Relaxed structures: AlP

Shear strain was applied to AlP between [110] and [001]. The strain is the decrease of the right angle between them, in hundredths of a radian. Only the atoms relaxed in the strained cells.

AlP (F-43m), +1.12% shear strain between [110] and [001], relaxed in LDA:
{"group": "Cm", "cell": {"a": 6.62, "b": 3.842, "c": 3.842, "beta": 124.84}, "sites": [["Al", "2a", 0, 0, 0.9988], ["P", "2a", 0.25, 0.5, 0.2512]]}

AlP (F-43m), +2.25% shear strain between [110] and [001], relaxed in LDA:
{"group": "Cm", "cell": {"a": 6.585, "b": 3.842, "c": 3.843, "beta": 124.4}, "sites": [["Al", "2a", 0.0001, 0, 0.9976], ["P", "2a", 0.25, 0.5, 0.2524]]}

AlP (F-43m), +3.38% shear strain between [110] and [001], relaxed in LDA:
{"group": "Cm", "cell": {"a": 6.549, "b": 3.842, "c": 3.843, "beta": 123.97}, "sites": [["Al", "2a", 0.0001, 0, 0.9964], ["P", "2a", 0.2499, 0.5, 0.2536]]}
